Relaxed structures: MgZn5O6

A uniaxial stress strained MgZn5O6 along [100]. Positive strain is tensile. Indices refer to the conventional cell of the ordered crystal (Cm). On the hexagonal axes of the simpler crystal in which Mg and Zn aren't told apart, [100] is of the type <10-10>. The atoms and the rest of the lattice relaxed, so that the only stress is the imposed one.

MgZn5O6 (Cm), relaxed in PBE (Quantum ESPRESSO):
{"group": "Cm", "cell": {"a": 17.035, "b": 3.288, "c": 5.272, "beta": 90.0}, "sites": [["Mg", "2a", 0.223, 0, 0.9997], ["O", "2a", 0.0558, 0.5, 0.3799], ["O", "2a", 0.1121, 0, 0.882], ["O", "2a", 0.2224, 0, 0.3785], ["O", "2a", 0.2767, 0.5, 0.8834], ["O", "2a", 0.3888, 0.5, 0.3796], ["O", "2a", 0.4442, 0, 0.8795], ["Zn", "2a", 0.0555, 0.5, 0.9981], ["Zn", "2a", 0.1111, 0, 0.5013], ["Zn", "2a", 0.2776, 0.5, 0.5033], ["Zn", "2a", 0.3884, 0.5, 0.9981], ["Zn", "2a", 0.4444, 0, 0.4984]]}

MgZn5O6 (Cm), -2.4% uniaxial strain along [100], relaxed in PBE (Quantum ESPRESSO):
{"group": "Cm", "cell": {"a": 16.626, "b": 3.323, "c": 5.302, "beta": 90.02}, "sites": [["Mg", "2a", 0.2766, 0.5, 0.0009], ["O", "2a", 0.0571, 0.5, 0.878], ["O", "2a", 0.1099, 0, 0.3782], ["O", "2a", 0.2246, 0, 0.8819], ["O", "2a", 0.2762, 0.5, 0.3769], ["O", "2a", 0.3892, 0.5, 0.8805], ["O", "2a", 0.4428, 0, 0.3784], ["Zn", "2a", 0.0562, 0.5, 0.4999], ["Zn", "2a", 0.1109, 0, 0.9997], ["Zn", "2a", 0.2231, 0, 0.5049], ["Zn", "2a", 0.3894, 0.5, 0.5029], ["Zn", "2a", 0.4439, 0, 0.9997]]}

MgZn5O6 (Cm), -1.2% uniaxial strain along [100], relaxed in PBE (Quantum ESPRESSO):
{"group": "Cm", "cell": {"a": 16.831, "b": 3.305, "c": 5.288, "beta": 90.01}, "sites": [["Mg", "2a", 0.2768, 0.5, 0.0004], ["O", "2a", 0.0564, 0.5, 0.8787], ["O", "2a", 0.1106, 0, 0.3789], ["O", "2a", 0.2239, 0, 0.8826], ["O", "2a", 0.2769, 0.5, 0.3777], ["O", "2a", 0.3885, 0.5, 0.8812], ["O", "2a", 0.4436, 0, 0.3791], ["Zn", "2a", 0.0559, 0.5, 0.4992], ["Zn", "2a", 0.1113, 0, 0.9989], ["Zn", "2a", 0.2228, 0, 0.5041], ["Zn", "2a", 0.3892, 0.5, 0.5021], ["Zn", "2a", 0.4442, 0, 0.999]]}

MgZn5O6 (Cm), +1.2% uniaxial strain along [100], relaxed in PBE (Quantum ESPRESSO):
{"group": "Cm", "cell": {"a": 17.24, "b": 3.272, "c": 5.254, "beta": 90.01}, "sites": [["Mg", "2a", 0.2227, 0, 0.999], ["O", "2a", 0.0551, 0.5, 0.3807], ["O", "2a", 0.1127, 0, 0.8828], ["O", "2a", 0.2218, 0, 0.3794], ["O", "2a", 0.2773, 0.5, 0.8842], ["O", "2a", 0.3882, 0.5, 0.3805], ["O", "2a", 0.4448, 0, 0.8804], ["Zn", "2a", 0.0552, 0.5, 0.9973], ["Zn", "2a", 0.1114, 0, 0.5005], ["Zn", "2a", 0.278, 0.5, 0.5024], ["Zn", "2a", 0.3881, 0.5, 0.9972], ["Zn", "2a", 0.4447, 0, 0.4976]]}

MgZn5O6 (Cm), +2.4% uniaxial strain along [100], relaxed in PBE (Quantum ESPRESSO):
{"group": "Cm", "cell": {"a": 17.444, "b": 3.257, "c": 5.235, "beta": 90.01}, "sites": [["Mg", "2a", 0.2225, 0, 0.9982], ["O", "2a", 0.0546, 0.5, 0.3816], ["O", "2a", 0.1132, 0, 0.8837], ["O", "2a", 0.2213, 0, 0.3803], ["O", "2a", 0.2779, 0.5, 0.885], ["O", "2a", 0.3876, 0.5, 0.3813], ["O", "2a", 0.4453, 0, 0.8813], ["Zn", "2a", 0.0549, 0.5, 0.9964], ["Zn", "2a", 0.1116, 0, 0.4996], ["Zn", "2a", 0.2783, 0.5, 0.5014], ["Zn", "2a", 0.3878, 0.5, 0.9962], ["Zn", "2a", 0.445, 0, 0.4968]]}

MgZn5O6 (Cm), +2.4% uniaxial strain along [100], other dimensions held, relaxed in PBE (Quantum ESPRESSO):
{"group": "Cm", "cell": {"a": 17.444, "b": 3.288, "c": 5.272, "beta": 90.0}, "sites": [["Mg", "2a", 0.2226, 0, 0.9985], ["O", "2a", 0.0549, 0.5, 0.3812], ["O", "2a", 0.1128, 0, 0.8832], ["O", "2a", 0.2216, 0, 0.3802], ["O", "2a", 0.2776, 0.5, 0.8846], ["O", "2a", 0.388, 0.5, 0.381], ["O", "2a", 0.445, 0, 0.8809], ["Zn", "2a", 0.0551, 0.5, 0.9967], ["Zn", "2a", 0.1114, 0, 0.5], ["Zn", "2a", 0.2781, 0.5, 0.5018], ["Zn", "2a", 0.388, 0.5, 0.9966], ["Zn", "2a", 0.4448, 0, 0.4971]]}
